Crystal record: TaNb2P3 (I41md)

The starting structure is that of NbP (I4_1md), with 1/3 of the Nb replaced by Ta in one ordered arrangement.

The geometry is from r2SCAN (our DFT code, 500 eV cutoff) under symmetry constraints. Values from PBEsol (our DFT code) and the machine-learned potential MACE-MPA-0 follow a separate relaxation.

Computing times, on virtual CPUs of a shared AMD EPYC server
Method | k-points | One run
r2SCAN (our DFT code) | 8×8×8 | 2.1 min on 1 CPU
r2SCAN (VASP) | 8×8×8 | not given
PBEsol (our DFT code) | 8×8×8 | 83 s on 1 CPU
mBEEF (VASP) | 8×8×8 | not given
revTPSS (VASP) | 8×8×8 | not given
HSE06 (our DFT code) | 5×5×5 | 73 s on 4 CPUs
HISS (our DFT code) | 5×5×5 | 87 s on 4 CPUs
MACE-MPA-0 | n/a | under 1 s on 1 CPU
One run is the wall time to compute the 12-atom cell from scratch, at fixed geometry with those k-points, plus any analysis of its bands, orbitals and charges, which differs between methods. Semilocal runs correct the energies, forces and stresses of HSE06 (our DFT code) and HISS (our DFT code) for a coarse k-mesh, and a single run's time leaves them out.

The formation energy's elemental references include orthorhombic P.

The crystal is tetragonal (I41md). Its primitive cell in fractional coordinates:
a, b, c = 3.332, 3.332, 17.342 Å; α, β, γ = 95.51°, 84.49°, 90°
P 0.9722 0.0278 0.0556
P 0.3892 0.1108 0.2215
P 0.3057 0.6943 0.3886
P 0.7222 0.7778 0.5556
P 0.6392 0.3608 0.7215
P 0.0557 0.4443 0.8886
Nb 0.8335 0.1665 0.333
Nb 0.2499 0.2501 0.5001
Nb 0.4999 0.5001 0.0001
Nb 0.5835 0.9165 0.833
Ta 0.9168 0.5832 0.1663
Ta 0.1668 0.8332 0.6663

Property | Method and value
Formation energy (eV/atom) | r2SCAN gives −1.079, PBEsol gives −1.082, MACE-MPA-0 gives −0.942
Volume per atom (Å³) | r2SCAN gives 15.90, PBEsol gives 15.53, MACE-MPA-0 gives 15.50
Bulk modulus (GPa) | PBEsol gives 208, MACE-MPA-0 gives 207
Shear modulus (GPa) | PBEsol gives 116, MACE-MPA-0 gives 118
Debye temperature from elasticity (K) | PBEsol gives 500, MACE-MPA-0 gives 503

It has no band gap in r2SCAN. It has none in HSE06 or HISS either.

At 0 K, r2SCAN finds no imaginary vibration at the zone centre.